Computed properties of TiW2NbCo8 (R3m)

TiW2NbCo8 was built from TiTa2NbCo8 (R3m; itself made from TaCo2 by substitution) by replacing Ta by W.

The geometry is from PBEsol (420 eV cutoff) under symmetry constraints. Values from the machine-learned potential MACE-MPA-0 and r2SCAN follow a separate relaxation.

Computing times, on virtual CPUs of a shared Intel Xeon (Granite Rapids) server
Method | k-points | One run
PBEsol | 8×8×8 | 92 s on 16 CPUs
r2SCAN | 8×8×8 | 2 min on 16 CPUs
MACE-MPA-0 | n/a | under 1 s on 1 CPU
One run is the wall time to compute the 12-atom cell from scratch, at fixed geometry with those k-points, plus any analysis of its bands, orbitals and charges, which differs between methods.

The density of states is a broadened average over interpolated bands, and can be 20% or more from the value at the Fermi level itself. The spins were started parallel, and another order may lie lower.

The crystal is trigonal (R3m). Its primitive cell in fractional coordinates:
a, b, c = 4.642, 4.642, 8.077 Å; α, β, γ = 90°, 106.7°, 120°
Ti 0.2422 0.1211 0.3633
Co 0.1267 0.0634 0.6885
Co 0.6252 0.5618 0.6885
Co 0.6254 0.3127 0.938
Co 0.6252 0.0634 0.6885
Co 0.125 0.5625 0.1874
Co 0.6249 0.0624 0.1874
Co 0.6246 0.8123 0.4369
Co 0.6249 0.5625 0.1874
Nb 0.0063 0.5031 0.5094
W 0.2586 0.6293 0.8879
W 0.9912 0.9956 0.9868

Property | PBEsol | MACE-MPA-0 | r2SCAN
Formation energy (eV/atom) | −0.144 | −0.105 | n/a
Spin moment per atom (μB) | 0.27 | n/a | 1.08
Volume per atom (Å³) | 11.85 | 12.35 | n/a
Bulk modulus (GPa) | n/a | 216 | n/a
Density of states within 0.4 eV of E_F (states/eV per atom) | 1.48 | n/a | 1.12

It has no band gap in PBEsol, and the states at the Fermi level are mainly Co d.

At 0 K, MACE-MPA-0 finds no imaginary vibration in a supercell of 48 atoms.